Relaxed structures: Ti3AlC2

In Ti3AlC2, one Ti atom in 24 (6-fold site) was replaced by Mg or Pb. All runs used one cell of 48 atoms, in which the atoms and the lattice relaxed.

Mg substituting for Ti (6-fold site) in Ti3AlC2 (P63/mmc), 1 in 24, relaxed in r2SCAN:
{"group": "P-3m1", "cell": {"a": 6.15, "c": 18.698}, "sites": [["Al", "2c", 0, 0, 0.2504], ["Al", "6i", 0.0033, 0.5017, 0.251], ["C", "2d", "1/3", "2/3", 0.069], ["C", "2d", "1/3", "2/3", 0.431], ["C", "6i", 0.1667, 0.3335, 0.5692], ["C", "6i", 0.1708, 0.3415, 0.9278], ["Mg", "1a", 0, 0, 0], ["Ti", "1b", 0, 0, 0.5], ["Ti", "2d", "1/3", "2/3", 0.6268], ["Ti", "2d", "1/3", "2/3", 0.8714], ["Ti", "3e", 0, 0.5, 0], ["Ti", "3f", 0, 0.5, 0.5], ["Ti", "6i", 0.1656, 0.3313, 0.1263], ["Ti", "6i", 0.1667, 0.3335, 0.3734]]}

Mg substituting for Ti (6-fold site) in Ti3AlC2 (P63/mmc), 1 in 24, relaxed in PBEsol:
{"group": "P-3m1", "cell": {"a": 6.114, "c": 18.562}, "sites": [["Al", "2c", 0, 0, 0.2503], ["Al", "6i", 0.0028, 0.5014, 0.251], ["C", "2d", "1/3", "2/3", 0.0688], ["C", "2d", "1/3", "2/3", 0.4312], ["C", "6i", 0.1667, 0.3335, 0.5689], ["C", "6i", 0.1709, 0.3417, 0.9279], ["Mg", "1a", 0, 0, 0], ["Ti", "1b", 0, 0, 0.5], ["Ti", "2d", "1/3", "2/3", 0.6265], ["Ti", "2d", "1/3", "2/3", 0.8714], ["Ti", "3e", 0, 0.5, 0], ["Ti", "3f", 0, 0.5, 0.5], ["Ti", "6i", 0.1657, 0.3315, 0.1262], ["Ti", "6i", 0.1667, 0.3334, 0.3737]]}

Mg substituting for Ti (6-fold site) in Ti3AlC2 (P63/mmc), 1 in 24, relaxed in r2SCAN+SOC:
{"group": "P-3m1", "cell": {"a": 6.15, "c": 18.698}, "sites": [["Al", "2c", 0, 0, 0.2504], ["Al", "6i", 0.0033, 0.5017, 0.251], ["C", "2d", "1/3", "2/3", 0.069], ["C", "2d", "1/3", "2/3", 0.431], ["C", "6i", 0.1667, 0.3335, 0.5692], ["C", "6i", 0.1708, 0.3415, 0.9278], ["Mg", "1a", 0, 0, 0], ["Ti", "1b", 0, 0, 0.5], ["Ti", "2d", "1/3", "2/3", 0.6268], ["Ti", "2d", "1/3", "2/3", 0.8714], ["Ti", "3e", 0, 0.5, 0], ["Ti", "3f", 0, 0.5, 0.5], ["Ti", "6i", 0.1656, 0.3313, 0.1263], ["Ti", "6i", 0.1667, 0.3335, 0.3734]]}

Pb substituting for Ti (6-fold site) in Ti3AlC2 (P63/mmc), 1 in 24, relaxed in r2SCAN:
{"group": "P-3m1", "cell": {"a": 6.185, "c": 18.676}, "sites": [["Al", "2c", 0, 0, 0.2508], ["Al", "6i", 0.0053, 0.5027, 0.2519], ["C", "2d", "1/3", "2/3", 0.0692], ["C", "2d", "1/3", "2/3", 0.4311], ["C", "6i", 0.1667, 0.3335, 0.5691], ["C", "6i", 0.1736, 0.3472, 0.9249], ["Pb", "1a", 0, 0, 0], ["Ti", "1b", 0, 0, 0.5], ["Ti", "2d", "1/3", "2/3", 0.6265], ["Ti", "2d", "1/3", "2/3", 0.8685], ["Ti", "3e", 0, 0.5, 0], ["Ti", "3f", 0, 0.5, 0.5], ["Ti", "6i", 0.1667, 0.3334, 0.3738], ["Ti", "6i", 0.1684, 0.3369, 0.1289]]}

Pb substituting for Ti (6-fold site) in Ti3AlC2 (P63/mmc), 1 in 24, relaxed in PBEsol:
{"group": "P-3m1", "cell": {"a": 6.149, "c": 18.539}, "sites": [["Al", "2c", 0, 0, 0.2508], ["Al", "6i", 0.005, 0.5025, 0.252], ["C", "2d", "1/3", "2/3", 0.0689], ["C", "2d", "1/3", "2/3", 0.4313], ["C", "6i", 0.1668, 0.3335, 0.5689], ["C", "6i", 0.174, 0.348, 0.9249], ["Pb", "1a", 0, 0, 0], ["Ti", "1b", 0, 0, 0.5], ["Ti", "2d", "1/3", "2/3", 0.6263], ["Ti", "2d", "1/3", "2/3", 0.8683], ["Ti", "3e", 0, 0.5, 0], ["Ti", "3f", 0, 0.5, 0.5], ["Ti", "6i", 0.1667, 0.3334, 0.3741], ["Ti", "6i", 0.1684, 0.3369, 0.1287]]}

Pb substituting for Ti (6-fold site) in Ti3AlC2 (P63/mmc), 1 in 24, relaxed in r2SCAN+SOC:
{"group": "P-3m1", "cell": {"a": 6.184, "c": 18.677}, "sites": [["Al", "2c", 0, 0, 0.2508], ["Al", "6i", 0.0053, 0.5026, 0.2519], ["C", "2d", "1/3", "2/3", 0.0692], ["C", "2d", "1/3", "2/3", 0.4311], ["C", "6i", 0.1667, 0.3335, 0.5691], ["C", "6i", 0.1736, 0.3472, 0.925], ["Pb", "1a", 0, 0, 0], ["Ti", "1b", 0, 0, 0.5], ["Ti", "2d", "1/3", "2/3", 0.6265], ["Ti", "2d", "1/3", "2/3", 0.8685], ["Ti", "3e", 0, 0.5, 0], ["Ti", "3f", 0, 0.5, 0.5], ["Ti", "6i", 0.1667, 0.3334, 0.3738], ["Ti", "6i", 0.1684, 0.3368, 0.1289]]}
